Relaxed structures: C4H6O2

Hydrostatic pressure was applied to C4H6O2. The atoms and the lattice relaxed at each pressure.

C4H6O2 (Fdd2), relaxed in HSE06+D3 (VASP):
{"group": "Fdd2", "cell": {"a": 7.599, "b": 27.063, "c": 4.237}, "sites": [["C", "16b", 0.0485, 0.0176, 0.5019], ["C", "16b", 0.085, 0.3102, 0.7419], ["H", "16b", 0.0163, 0.1176, 0.6089], ["H", "16b", 0.0484, 0.2011, 0.3046], ["H", "16b", 0.0809, 0.3243, 0.5], ["O", "16b", 0.1137, 0.0983, 0.7048]]}

C4H6O2 (Fdd2), relaxed in rVV10 (our DFT code):
{"group": "Fdd2", "cell": {"a": 7.559, "b": 27.425, "c": 4.181}, "sites": [["C", "16b", 0.0502, 0.4827, 0.0023], ["C", "16b", 0.0815, 0.1906, 0.7605], ["H", "16b", 0.0191, 0.3829, 0.8882], ["H", "16b", 0.0536, 0.2983, 0.1958], ["H", "16b", 0.078, 0.1757, 0.0051], ["O", "16b", 0.1155, 0.4028, 0.786]]}

C4H6O2 (Fdd2), relaxed in r2SCAN+D3(BJ) (our DFT code):
{"group": "Fdd2", "cell": {"a": 7.548, "b": 27.034, "c": 4.234}, "sites": [["C", "16b", 0.0499, 0.0174, 0.4987], ["C", "16b", 0.0826, 0.31, 0.7414], ["H", "16b", 0.0165, 0.1173, 0.6076], ["H", "16b", 0.0514, 0.2012, 0.3068], ["H", "16b", 0.0774, 0.3246, 0.5004], ["O", "16b", 0.1137, 0.098, 0.7072]]}

C4H6O2 (Fdd2), at 2 GPa, relaxed in HSE06+D3 (VASP):
{"group": "Fdd2", "cell": {"a": 7.156, "b": 27.242, "c": 4.043}, "sites": [["C", "16b", 0.0512, 0.0175, 0.5022], ["C", "16b", 0.078, 0.3102, 0.7409], ["H", "16b", 0.0147, 0.1179, 0.6111], ["H", "16b", 0.0644, 0.2004, 0.3039], ["H", "16b", 0.0766, 0.3244, 0.4884], ["O", "16b", 0.1145, 0.0974, 0.7156]]}

C4H6O2 (Fdd2), at 2 GPa, relaxed in rVV10 (our DFT code):
{"group": "Fdd2", "cell": {"a": 7.008, "b": 27.812, "c": 4.035}, "sites": [["C", "16b", 0.0531, 0.0172, 0.4997], ["C", "16b", 0.0746, 0.3095, 0.7391], ["H", "16b", 0.0152, 0.1172, 0.6121], ["H", "16b", 0.0726, 0.2002, 0.3019], ["H", "16b", 0.0751, 0.3243, 0.4864], ["O", "16b", 0.1138, 0.0961, 0.723]]}

C4H6O2 (Fdd2), at 2 GPa, relaxed in r2SCAN+D3(BJ) (our DFT code):
{"group": "Fdd2", "cell": {"a": 6.975, "b": 27.437, "c": 4.058}, "sites": [["C", "16b", 0.0529, 0.0174, 0.5005], ["C", "16b", 0.0754, 0.3102, 0.7406], ["H", "16b", 0.0129, 0.1176, 0.6096], ["H", "16b", 0.0714, 0.1997, 0.3029], ["H", "16b", 0.075, 0.3248, 0.4901], ["O", "16b", 0.1124, 0.0968, 0.7184]]}

C4H6O2 (Fdd2), at 4 GPa, relaxed in HSE06+D3 (VASP):
{"group": "Fdd2", "cell": {"a": 6.83, "b": 27.425, "c": 3.942}, "sites": [["C", "16b", 0.0534, 0.0174, 0.5046], ["C", "16b", 0.0725, 0.3102, 0.7409], ["H", "16b", 0.014, 0.1181, 0.6103], ["H", "16b", 0.0732, 0.3241, 0.482], ["H", "16b", 0.077, 0.1999, 0.3036], ["O", "16b", 0.1151, 0.0969, 0.7207]]}

C4H6O2 (Fdd2), at 4 GPa, relaxed in rVV10 (our DFT code):
{"group": "Fdd2", "cell": {"a": 6.703, "b": 28.043, "c": 3.933}, "sites": [["C", "16b", 0.055, 0.0172, 0.5037], ["C", "16b", 0.0695, 0.3094, 0.7395], ["H", "16b", 0.0137, 0.1173, 0.6094], ["H", "16b", 0.0716, 0.3237, 0.4799], ["H", "16b", 0.0847, 0.1997, 0.3032], ["O", "16b", 0.1137, 0.0957, 0.7265]]}

C4H6O2 (Fdd2), at 4 GPa, relaxed in r2SCAN+D3(BJ) (our DFT code):
{"group": "Fdd2", "cell": {"a": 6.675, "b": 27.691, "c": 3.938}, "sites": [["C", "16b", 0.055, 0.4828, 0.9948], ["C", "16b", 0.0704, 0.19, 0.759], ["H", "16b", 0.0114, 0.3823, 0.8936], ["H", "16b", 0.0712, 0.176, 0.0178], ["H", "16b", 0.0833, 0.3008, 0.1948], ["O", "16b", 0.1123, 0.4037, 0.7779]]}

C4H6O2 (Fdd2), at 8 GPa, relaxed in HSE06+D3 (VASP):
{"group": "Fdd2", "cell": {"a": 6.438, "b": 27.672, "c": 3.784}, "sites": [["C", "16b", 0.0567, 0.0172, 0.5112], ["C", "16b", 0.0642, 0.3097, 0.7419], ["H", "16b", 0.0132, 0.1184, 0.604], ["H", "16b", 0.0654, 0.3229, 0.4713], ["H", "16b", 0.0944, 0.1996, 0.3091], ["O", "16b", 0.1163, 0.0964, 0.7244]]}

C4H6O2 (Fdd2), at 8 GPa, relaxed in rVV10 (our DFT code):
{"group": "Fdd2", "cell": {"a": 6.355, "b": 28.309, "c": 3.774}, "sites": [["C", "16b", 0.0582, 0.4831, 0.9864], ["C", "16b", 0.0617, 0.1912, 0.7588], ["H", "16b", 0.0135, 0.3825, 0.8997], ["H", "16b", 0.0637, 0.178, 0.0313], ["H", "16b", 0.1005, 0.3005, 0.1894], ["O", "16b", 0.1149, 0.4046, 0.7722]]}

C4H6O2 (Fdd2), at 8 GPa, relaxed in r2SCAN+D3(BJ) (our DFT code):
{"group": "Fdd2", "cell": {"a": 6.318, "b": 28.053, "c": 3.758}, "sites": [["C", "16b", 0.0579, 0.017, 0.5163], ["C", "16b", 0.063, 0.3093, 0.7428], ["H", "16b", 0.0107, 0.1178, 0.597], ["H", "16b", 0.0639, 0.322, 0.4694], ["H", "16b", 0.099, 0.199, 0.3128], ["O", "16b", 0.113, 0.0959, 0.7238]]}
